Relaxed structures: RbLiPdF6

Films of RbLiPdF6 with (11-20) faces were cut to different thicknesses. Each has the bulk's composition, and bare surfaces. The in-plane lattice was held at the bulk's, and all atoms relaxed.

RbLiPdF6 (P312), relaxed in r2SCAN+D3(BJ)-ATM (our DFT code):
{"group": "P312", "cell": {"a": 5.176, "c": 6.19}, "sites": [["F", "6l", 0.3718, 0.0171, 0.6743], ["Li", "1d", "1/3", "2/3", 0.5], ["Pd", "1f", "2/3", "1/3", 0.5], ["Rb", "1a", 0, 0, 0]]}

RbLiPdF6 (P312), relaxed in WC (SIESTA):
{"group": "P312", "cell": {"a": 5.265, "c": 6.126}, "sites": [["F", "6l", 0.3754, 0.0206, 0.6768], ["Li", "1d", "1/3", "2/3", 0.5], ["Pd", "1f", "2/3", "1/3", 0.5], ["Rb", "1a", 0, 0, 0]]}

The (11-20) surface of RbLiPdF6 (P312), 5.2 Å film, relaxed in HSE06 (our DFT code):
18
Lattice="6.1847 0 0 0 9.124 0 0 0 17.7063" pbc="T T F"
F 1.801 6.68 6.521
F 4.707 2.569 6.573
F 2.293 0.241 6.913
Rb 0.12 4.467 7.252
Pd 3.138 7.714 7.336
Li 3.759 1.417 7.381
F 4.123 6.142 7.659
F 4.525 8.841 8.027
F 3.831 2.987 8.702
F 2.353 7.549 9.005
F 1.66 4.279 9.68
F 2.062 1.58 10.048
Li 2.425 5.979 10.325
Pd 3.047 3.152 10.37
Rb 6.065 9.029 10.454
F 3.892 4.803 10.794
F 1.478 7.131 11.133
F 4.384 2.118 11.186

The (11-20) surface of RbLiPdF6 (P312), 5.2 Å film, relaxed in PBEsol (our DFT code):
18
Lattice="6.1291 0 0 0 9.0931 0 0 0 17.7063" pbc="T T F"
F 4.633 2.556 6.65
F 1.704 6.598 6.59
F 2.205 0.221 6.848
Rb 0.031 4.551 7.409
Pd 3.026 7.677 7.417
Li 3.593 1.391 7.475
F 3.973 6.097 7.921
F 4.413 8.839 8.104
F 3.921 2.99 8.572
F 2.208 7.536 9.134
F 1.716 4.293 9.603
F 2.156 1.551 9.785
Li 2.536 5.938 10.231
Rb 6.098 0.005 10.298
Pd 3.103 3.13 10.29
F 3.924 4.767 10.859
F 4.425 2.051 11.116
F 1.496 7.102 11.057

The (11-20) surface of RbLiPdF6 (P312), 5.2 Å film, relaxed in r2SCAN (our DFT code):
18
Lattice="6.2081 0 0 0 9.0125 0 0 0 17.7063" pbc="T T F"
F 4.68 2.505 6.606
F 1.658 6.57 6.61
F 2.194 0.264 6.917
Rb 0.021 4.473 7.439
Pd 3.026 7.615 7.403
Li 3.639 1.396 7.47
F 3.971 6.017 7.844
F 4.445 8.75 8.076
F 3.971 2.965 8.584
F 2.237 7.471 9.123
F 1.763 4.244 9.63
F 2.237 1.51 9.862
Li 2.569 5.902 10.237
Pd 3.182 3.109 10.303
Rb 6.187 8.979 10.267
F 4.014 4.771 10.79
F 4.551 2.064 11.097
F 1.529 7.011 11.1

The (11-20) surface of RbLiPdF6 (P312), 7.9 Å film, relaxed in HSE06 (our DFT code):
27
Lattice="6.1847 0 0 0 9.124 0 0 0 20.3313" pbc="T T F"
F 4.322 2.77 6.426
F 4.269 6.39 6.809
F 4.172 9.061 6.891
Rb 6.134 4.313 7.199
Li 3.494 1.754 7.475
Pd 3.163 7.663 7.617
F 1.963 8.996 8.213
F 2.059 6.299 8.365
F 2.073 2.963 8.562
F 4.123 7.537 9.174
F 4.18 1.714 9.346
F 4.182 4.444 9.477
Rb 0 0.139 10.166
Pd 3.092 3.039 10.166
Li 3.092 5.874 10.166
F 2.003 4.444 10.855
F 2.005 1.714 10.985
F 2.062 7.537 11.157
F 4.112 2.963 11.769
F 4.125 6.299 11.966
F 4.221 8.996 12.118
Pd 3.022 7.663 12.714
Li 2.69 1.754 12.857
Rb 0.05 4.313 13.132
F 2.013 9.061 13.44
F 1.915 6.39 13.523
F 1.863 2.77 13.906

The (11-20) surface of RbLiPdF6 (P312), 7.9 Å film, relaxed in PBEsol (our DFT code):
27
Lattice="6.1291 0 0 0 9.0931 0 0 0 20.3313" pbc="T T F"
F 4.545 2.557 6.546
F 4.168 6.294 6.797
F 4.311 9.029 6.957
Rb 6.095 4.387 7.418
Li 3.504 1.643 7.602
Pd 3.183 7.667 7.644
F 2.103 0.029 8.257
F 1.955 6.362 8.377
F 2.199 3.008 8.457
F 4.155 7.39 9.242
F 4.237 1.745 9.45
F 4.222 4.483 9.567
Rb 0 0 10.166
Pd 3.065 3.073 10.166
Li 3.065 5.949 10.166
F 1.907 4.483 10.765
F 1.892 1.745 10.882
F 1.974 7.39 11.089
F 3.93 3.008 11.874
F 4.175 6.362 11.955
F 4.026 0.029 12.074
Li 2.625 1.643 12.73
Pd 2.947 7.667 12.687
Rb 0.034 4.387 12.913
F 1.818 9.029 13.375
F 1.961 6.294 13.534
F 1.584 2.557 13.785

The (11-20) surface of RbLiPdF6 (P312), 7.9 Å film, relaxed in r2SCAN (our DFT code):
27
Lattice="6.2081 0 0 0 9.0125 0 0 0 20.3313" pbc="T T F"
F 4.558 2.551 6.558
F 4.203 6.213 6.839
F 4.354 8.946 6.979
Rb 6.185 4.335 7.438
Li 3.533 1.634 7.605
Pd 3.211 7.595 7.661
F 2.139 0.045 8.271
F 1.98 6.297 8.405
F 2.23 2.979 8.461
F 4.18 7.348 9.258
F 4.276 1.715 9.445
F 4.261 4.453 9.563
Pd 3.104 3.043 10.166
Li 3.104 5.9 10.166
Rb 0 9.008 10.166
F 1.947 4.453 10.769
F 1.933 1.715 10.887
F 2.029 7.348 11.073
F 3.979 2.979 11.87
F 4.228 6.297 11.926
F 4.07 0.045 12.06
Li 2.675 1.634 12.726
Pd 2.997 7.595 12.67
Rb 0.024 4.335 12.893
F 1.854 8.946 13.352
F 2.005 6.213 13.492
F 1.65 2.551 13.774

The (11-20) surface of RbLiPdF6 (P312), 7.9 Å film, relaxed in r2SCAN+D3(BJ)-ATM (our DFT code):
27
Lattice="6.1916 0 0 0 8.9651 0 0 0 20.3313" pbc="T T F"
F 4.521 2.542 6.552
F 4.155 6.158 6.844
F 4.332 8.892 6.968
Rb 6.161 4.311 7.444
Li 3.506 1.623 7.609
Pd 3.182 7.554 7.662
F 2.125 0.065 8.27
F 1.944 6.272 8.424
F 2.213 2.964 8.466
F 4.161 7.313 9.253
F 4.265 1.701 9.439
F 4.25 4.436 9.558
Pd 3.096 3.027 10.166
Li 3.096 5.875 10.166
Rb 0 8.947 10.166
F 1.941 4.436 10.773
F 1.926 1.701 10.892
F 2.031 7.313 11.078
F 3.978 2.964 11.865
F 4.247 6.272 11.908
F 4.066 0.065 12.061
Li 2.686 1.623 12.722
Pd 3.01 7.554 12.669
Rb 0.03 4.311 12.887
F 1.859 8.892 13.363
F 2.036 6.158 13.488
F 1.67 2.542 13.779

The (11-20) surface of RbLiPdF6 (P312), 10.5 Å film, relaxed in HSE06 (our DFT code):
36
Lattice="6.1847 0 0 0 9.124 0 0 0 22.9562" pbc="T T F"
F 4.213 2.719 6.497
F 4.222 6.282 6.772
F 4.485 8.95 6.936
Rb 6.087 4.25 7.178
Pd 3.241 7.677 7.524
Li 3.474 1.647 7.559
F 2.188 0.05 8.04
F 1.917 6.461 8.146
F 1.958 2.96 8.698
F 4.083 7.467 9.136
F 4.161 1.759 9.417
F 4.057 4.489 9.488
Rb 0.112 0.08 9.965
Pd 3.051 3.063 10.238
Li 2.97 5.985 10.246
F 1.949 4.447 10.954
F 2.034 1.716 11.126
F 2.041 7.55 11.145
F 4.144 2.988 11.811
F 4.151 6.278 11.83
F 4.236 9.009 12.003
Li 3.215 1.423 12.71
Pd 3.134 7.625 12.718
Rb 6.072 4.642 12.991
F 2.024 6.321 13.539
F 2.128 9.051 13.468
F 2.102 2.905 13.821
F 4.226 7.522 14.258
F 4.268 1.899 14.811
F 3.997 4.612 14.916
Pd 2.944 3.115 15.432
Li 2.711 6.209 15.397
Rb 0.097 8.812 15.778
F 1.7 4.388 16.02
F 1.962 1.72 16.184
F 1.971 7.281 16.459

The (11-20) surface of RbLiPdF6 (P312), 10.5 Å film, relaxed in PBEsol (our DFT code):
36
Lattice="6.1291 0 0 0 9.0931 0 0 0 22.9562" pbc="T T F"
F 4.421 2.602 6.61
F 4.196 6.285 6.747
F 4.372 9.023 6.94
Rb 6.065 4.375 7.426
Pd 3.22 7.662 7.591
Li 3.456 1.606 7.652
F 2.15 0.044 8.184
F 1.96 6.371 8.298
F 2.042 2.926 8.62
F 4.18 7.373 9.189
F 4.19 1.723 9.493
F 4.106 4.467 9.509
Rb 0.096 0.032 10.043
Pd 3.042 3.054 10.245
Li 2.962 6.005 10.151
F 1.902 4.465 10.876
F 1.976 1.722 11.119
F 2.064 7.558 11.086
F 4.153 6.269 11.837
F 4.065 3.011 11.87
F 4.227 9.011 12.08
Pd 3.087 7.6 12.711
Li 3.167 1.458 12.806
Rb 6.033 4.579 12.914
F 2.023 9.014 13.447
F 1.939 6.269 13.463
F 1.949 2.826 13.768
F 4.087 7.473 14.337
F 4.169 1.824 14.659
F 3.979 4.59 14.772
Li 2.673 6.152 15.304
Pd 2.909 3.116 15.365
Rb 0.064 8.921 15.53
F 1.757 4.477 16.016
F 1.933 1.738 16.209
F 1.708 7.148 16.346

The (11-20) surface of RbLiPdF6 (P312), 10.5 Å film, relaxed in r2SCAN (our DFT code):
36
Lattice="6.2081 0 0 0 9.0125 0 0 0 22.9562" pbc="T T F"
F 4.41 2.609 6.622
F 4.253 6.209 6.816
F 4.431 8.942 6.994
Rb 6.154 4.31 7.454
Pd 3.259 7.591 7.627
Li 3.477 1.605 7.669
F 2.185 0.059 8.203
F 1.991 6.306 8.335
F 2.068 2.888 8.639
F 4.199 7.337 9.234
F 4.236 1.701 9.488
F 4.138 4.443 9.511
Rb 0.097 0.039 10.037
Li 2.988 5.95 10.168
Pd 3.086 3.023 10.254
F 1.938 4.425 10.896
F 2.034 1.681 11.131
F 2.083 7.488 11.086
F 4.174 6.187 11.825
F 4.125 2.982 11.87
F 4.27 8.932 12.06
Pd 3.123 7.529 12.703
Li 3.22 1.443 12.789
Rb 6.111 4.545 12.919
F 2.071 8.949 13.445
F 1.972 6.208 13.468
F 2.009 2.831 13.722
F 4.14 7.395 14.317
F 4.217 1.8 14.622
F 4.023 4.565 14.753
Pd 2.949 3.085 15.329
Li 2.731 6.111 15.287
Rb 0.054 8.816 15.502
F 1.777 4.436 15.962
F 1.955 1.703 16.14
F 1.798 7.115 16.334

The (11-20) surface of RbLiPdF6 (P312), 10.5 Å film, relaxed in r2SCAN+D3(BJ)-ATM (our DFT code):
36
Lattice="6.1916 0 0 0 8.9651 0 0 0 22.9562" pbc="T T F"
F 4.324 2.623 6.603
F 4.235 6.168 6.848
F 4.407 8.897 7.004
Rb 6.121 4.263 7.453
Pd 3.234 7.552 7.642
Li 3.432 1.602 7.667
F 2.153 0.07 8.198
F 1.961 6.273 8.352
F 2.032 2.868 8.657
F 4.164 7.313 9.257
F 4.219 1.689 9.47
F 4.112 4.425 9.501
Rb 0.091 0.041 10.043
Li 2.962 5.918 10.171
Pd 3.073 3.002 10.255
F 1.93 4.399 10.913
F 2.034 1.658 11.141
F 2.056 7.441 11.101
F 4.158 6.141 11.815
F 4.136 2.959 11.855
F 4.262 8.881 12.043
Pd 3.118 7.485 12.701
Li 3.229 1.436 12.786
Rb 6.101 4.523 12.913
F 1.973 6.172 13.486
F 2.079 8.907 13.455
F 2.028 2.831 13.699
F 4.16 7.351 14.299
F 4.23 1.791 14.604
F 4.039 4.552 14.758
Pd 2.958 3.07 15.314
Li 2.76 6.084 15.289
Rb 0.071 8.746 15.503
F 1.784 4.415 15.952
F 1.957 1.685 16.109
F 1.867 7.106 16.353

The (11-20) surface of RbLiPdF6 (P312), 10.5 Å film, relaxed in WC (SIESTA):
36
Lattice="6.1298 0 0 0 9.1152 0 0 0 22.9562" pbc="T T F"
F 4.542 2.59 6.641
F 4.165 6.275 6.734
F 4.435 9.034 6.968
Rb 6.086 4.447 7.524
Pd 3.24 7.685 7.605
Li 3.486 1.608 7.668
F 2.197 0.075 8.204
F 1.941 6.418 8.321
F 2.06 2.903 8.595
F 4.234 7.345 9.202
F 4.216 1.731 9.534
F 4.1 4.477 9.512
Rb 0.106 0.01 10.008
Li 2.954 6.024 10.137
Pd 3.029 3.059 10.25
F 1.852 4.469 10.842
F 1.961 1.719 11.124
F 2.099 7.611 11.061
F 4.169 6.277 11.832
F 4.031 3.053 11.895
F 4.278 9.027 12.114
Pd 3.101 7.617 12.706
Li 3.176 1.466 12.819
Rb 6.024 4.567 12.948
F 1.914 6.289 13.422
F 2.029 9.034 13.445
F 1.896 2.787 13.755
F 4.069 7.46 14.361
F 4.189 1.86 14.635
F 3.933 4.632 14.752
Li 2.643 6.166 15.289
Pd 2.89 3.127 15.351
Rb 0.044 9.005 15.432
F 1.695 4.476 15.988
F 1.965 1.718 16.222
F 1.587 7.147 16.315
